Relaxed structures: LaGaO3

In LaGaO3, every La atom was replaced by Y or Sb. Each began in the structure of LaGaO3, and the atoms and the lattice relaxed within its symmetry.

LaGaO3 (Pm-3m), unstable to distortion according to a learned potential, relaxed in LDA (GPAW):
{"group": "Pm-3m", "cell": {"a": 3.863}, "sites": [["Ga", "1b", 0.5, 0.5, 0.5], ["La", "1a", 0, 0, 0], ["O", "3c", 0, 0.5, 0.5]]}

YGaO3 (Pm-3m), unstable to distortion according to a learned potential, relaxed in LDA (GPAW):
{"group": "Pm-3m", "cell": {"a": 3.794}, "sites": [["Ga", "1b", 0.5, 0.5, 0.5], ["O", "3c", 0, 0.5, 0.5], ["Y", "1a", 0, 0, 0]]}

YGaO3 (Pm-3m), unstable to distortion according to a learned potential, relaxed in mBEEF (VASP):
{"group": "Pm-3m", "cell": {"a": 3.797}, "sites": [["Ga", "1b", 0.5, 0.5, 0.5], ["O", "3c", 0, 0.5, 0.5], ["Y", "1a", 0, 0, 0]]}

SbGaO3 (Pm-3m), unstable to distortion according to a learned potential, relaxed in PBEsol (Quantum ESPRESSO):
{"group": "Pm-3m", "cell": {"a": 3.827}, "sites": [["Ga", "1b", 0.5, 0.5, 0.5], ["O", "3c", 0, 0.5, 0.5], ["Sb", "1a", 0, 0, 0]]}

SbGaO3 (Pm-3m), unstable to distortion according to a learned potential, relaxed in r2SCAN (VASP):
{"group": "Pm-3m", "cell": {"a": 3.832}, "sites": [["Ga", "1b", 0.5, 0.5, 0.5], ["O", "3c", 0, 0.5, 0.5], ["Sb", "1a", 0, 0, 0]]}

SbGaO3 (Pm-3m), unstable to distortion according to a learned potential, relaxed in LDA (GPAW):
{"group": "Pm-3m", "cell": {"a": 3.825}, "sites": [["Ga", "1b", 0.5, 0.5, 0.5], ["O", "3c", 0, 0.5, 0.5], ["Sb", "1a", 0, 0, 0]]}

SbGaO3 (Pm-3m), unstable to distortion according to a learned potential, relaxed in mBEEF (VASP):
{"group": "Pm-3m", "cell": {"a": 3.827}, "sites": [["Ga", "1b", 0.5, 0.5, 0.5], ["O", "3c", 0, 0.5, 0.5], ["Sb", "1a", 0, 0, 0]]}

YGaO3 (Pm-3m), held on the lattice of LaGaO3, relaxed in LDA (GPAW):
{"group": "Pm-3m", "cell": {"a": 3.863}, "sites": [["Ga", "1b", 0.5, 0.5, 0.5], ["O", "3c", 0, 0.5, 0.5], ["Y", "1a", 0, 0, 0]]}

YGaO3 (Pm-3m), held on the lattice of LaGaO3, relaxed in mBEEF (VASP):
{"group": "Pm-3m", "cell": {"a": 3.879}, "sites": [["Ga", "1b", 0.5, 0.5, 0.5], ["O", "3c", 0, 0.5, 0.5], ["Y", "1a", 0, 0, 0]]}
